Relaxed structures: WSeTe

One point defect at a time was put into WSeTe: Te-on-Se antisite (site 3 of 4); Se vacancy (site 4 of 4). The perfect cell has 36 atoms. Its lattice was held, and the atoms relaxed.

WSeTe (P3m1), relaxed in rev-vdW-DF2 (VASP):
{"group": "P3m1", "cell": {"a": 3.416, "c": 27.2}, "sites": [["Se", "1b", "1/3", "2/3", 0.3134], ["Se", "1b", "1/3", "2/3", 0.4345], ["Se", "1b", "1/3", "2/3", 0.813], ["Se", "1c", "2/3", "1/3", 0.0629], ["Te", "1b", "1/3", "2/3", 0.9423], ["Te", "1c", "2/3", "1/3", 0.1922], ["Te", "1c", "2/3", "1/3", 0.5551], ["Te", "1c", "2/3", "1/3", 0.6927], ["W", "1b", "1/3", "2/3", 0.123], ["W", "1b", "1/3", "2/3", 0.6239], ["W", "1c", "2/3", "1/3", 0.3739], ["W", "1c", "2/3", "1/3", 0.8731]]}

A neutral Te-on-Se antisite (site 3 of 4) in WSeTe (P3m1), 36-atom cell, relaxed in rev-vdW-DF2 (VASP):
{"group": "P31m", "cell": {"a": 5.917, "c": 27.2}, "sites": [["Se", "2b", "1/3", "2/3", 0.0645], ["Se", "3c", 0, 0.6665, 0.4354], ["Se", "3c", 0, 0.6671, 0.3144], ["Se", "3c", 0, 0.6673, 0.8111], ["Te", "1a", 0, 0, 0.0591], ["Te", "1a", 0, 0, 0.1916], ["Te", "1a", 0, 0, 0.5547], ["Te", "1a", 0, 0, 0.6921], ["Te", "2b", "1/3", "2/3", 0.196], ["Te", "2b", "1/3", "2/3", 0.5546], ["Te", "2b", "1/3", "2/3", 0.6922], ["Te", "3c", 0, 0.6652, 0.9403], ["W", "1a", 0, 0, 0.3749], ["W", "1a", 0, 0, 0.8714], ["W", "2b", "1/3", "2/3", 0.3748], ["W", "2b", "1/3", "2/3", 0.8709], ["W", "3c", 0, 0.6529, 0.1255], ["W", "3c", 0, 0.6666, 0.6234]]}

A neutral Se vacancy (site 4 of 4) in WSeTe (P3m1), 36-atom cell, relaxed in rev-vdW-DF2 (VASP):
{"group": "P31m", "cell": {"a": 5.917, "c": 27.2}, "sites": [["Se", "1a", 0, 0, 0.3137], ["Se", "1a", 0, 0, 0.4349], ["Se", "2b", "1/3", "2/3", 0.3137], ["Se", "2b", "1/3", "2/3", 0.4349], ["Se", "2b", "1/3", "2/3", 0.8135], ["Se", "3c", 0, 0.3337, 0.0628], ["Te", "1a", 0, 0, 0.945], ["Te", "2b", "1/3", "2/3", 0.9384], ["Te", "3c", 0, 0.3326, 0.6935], ["Te", "3c", 0, 0.3333, 0.1921], ["Te", "3c", 0, 0.3336, 0.5559], ["W", "1a", 0, 0, 0.1228], ["W", "1a", 0, 0, 0.6245], ["W", "2b", "1/3", "2/3", 0.1229], ["W", "2b", "1/3", "2/3", 0.6247], ["W", "3c", 0, 0.3084, 0.872], ["W", "3c", 0, 0.3333, 0.3742]]}
